Relaxed structures: ZrTi2SnSe8

Sheets with different numbers of (001) layers were taken from layered ZrTi2SnSe8, stacked as in the bulk. Indices refer to the conventional cell of the ordered crystal (C2/m). On the hexagonal axes of the simpler crystal in which Ti and Zr aren't told apart, (001) is of the type {0001}. Each sheet stands free in vacuum, and its atoms and in-plane lattice relaxed.

ZrTi2SnSe8 (C2/m), relaxed in rVV10:
{"group": "C2/m", "cell": {"a": 13.095, "b": 7.514, "c": 6.048, "beta": 90.51}, "sites": [["Se", "4i", 0.1724, 0.5, 0.2536], ["Se", "4i", 0.1764, 0, 0.2517], ["Se", "8j", 0.0917, 0.2559, 0.7375], ["Sn", "2a", 0, 0, 0], ["Ti", "4e", 0.25, 0.25, 0], ["Zr", "2b", 0, 0.5, 0]]}

A sheet of ZrTi2SnSe8 (C2/m), 1 layer, relaxed in r2SCAN+D3(BJ):
12
Lattice="7.368 0 0 -3.684 6.4251 0 0 0 16.1717" pbc="T T F"
Se -1.828 5.253 6.514
Se 1.828 5.253 6.514
Se 0 2.226 6.571
Se 3.684 2.208 6.575
Sn 0 0 8.086
Zr 3.684 0 8.086
Ti -1.842 3.213 8.086
Ti 1.842 3.213 8.086
Se 0 4.217 9.596
Se 3.684 4.199 9.601
Se 1.856 1.172 9.658
Se 5.512 1.172 9.658

A sheet of ZrTi2SnSe8 (C2/m), 1 layer, relaxed in rVV10:
12
Lattice="7.4642 0 0 -3.7321 6.5072 0 0 0 16.1717" pbc="T T F"
Se 3.732 2.233 6.547
Se 0 2.278 6.541
Se -1.826 5.302 6.481
Se 1.826 5.302 6.481
Sn 0 0 8.086
Zr 3.732 0 8.086
Ti -1.866 3.254 8.086
Ti 1.866 3.254 8.086
Se 3.732 4.229 9.63
Se 0 4.274 9.625
Se 1.906 1.205 9.69
Se 5.559 1.205 9.69

A sheet of ZrTi2SnSe8 (C2/m), 2 layers, relaxed in r2SCAN+D3(BJ) (doubtful: the cells may differ in a second way, such as a distortion that only some of them made, so their differences needn't come from the stated change):
24
Lattice="7.3643 0 0 -3.6821 6.4238 0 0 0 22.2109" pbc="T T F"
Se 0 2.274 6.508
Se -1.806 5.244 6.456
Se 1.806 5.244 6.456
Se 3.682 2.215 6.553
Sn 0 0.023 7.937
Zr 0 6.402 8.047
Ti 1.858 3.189 8.084
Ti 5.506 3.189 8.084
Se 3.682 4.242 9.528
Se 1.835 1.162 9.599
Se 5.53 1.162 9.599
Se 0 4.225 9.577
Se 3.682 2.252 12.634
Se -1.848 5.315 12.612
Se 1.848 5.315 12.612
Se 0 2.235 12.683
Ti -1.824 3.289 14.127
Ti 1.824 3.289 14.127
Zr 3.682 0.075 14.164
Sn 0 0.031 14.274
Se 3.682 4.203 15.703
Se 0 4.262 15.658
Se 1.876 1.233 15.755
Se 5.488 1.233 15.755

A sheet of ZrTi2SnSe8 (C2/m), 2 layers, relaxed in rVV10 (doubtful: the cells may differ in a second way, such as a distortion that only some of them made, so their differences needn't come from the stated change):
24
Lattice="7.4737 0 0 -3.7369 6.516 0 0 0 22.2109" pbc="T T F"
Se -1.771 5.286 6.417
Se 1.771 5.286 6.417
Se 0 2.387 6.473
Se 3.737 2.246 6.561
Sn 0 0.031 7.807
Ti 1.904 3.21 8.136
Ti 5.569 3.21 8.136
Zr 0 6.48 8.079
Se 3.737 4.332 9.538
Se 1.854 1.178 9.625
Se 5.62 1.178 9.625
Se 0 4.289 9.641
Se 3.737 2.281 12.57
Se -1.883 5.393 12.586
Se 1.883 5.393 12.586
Se 0 2.238 12.672
Zr 3.737 0.09 14.132
Ti -1.832 3.36 14.075
Ti 1.832 3.36 14.075
Sn 0 0.023 14.404
Se 3.737 4.184 15.738
Se 0 4.325 15.65
Se 1.966 1.285 15.794
Se 5.507 1.285 15.794
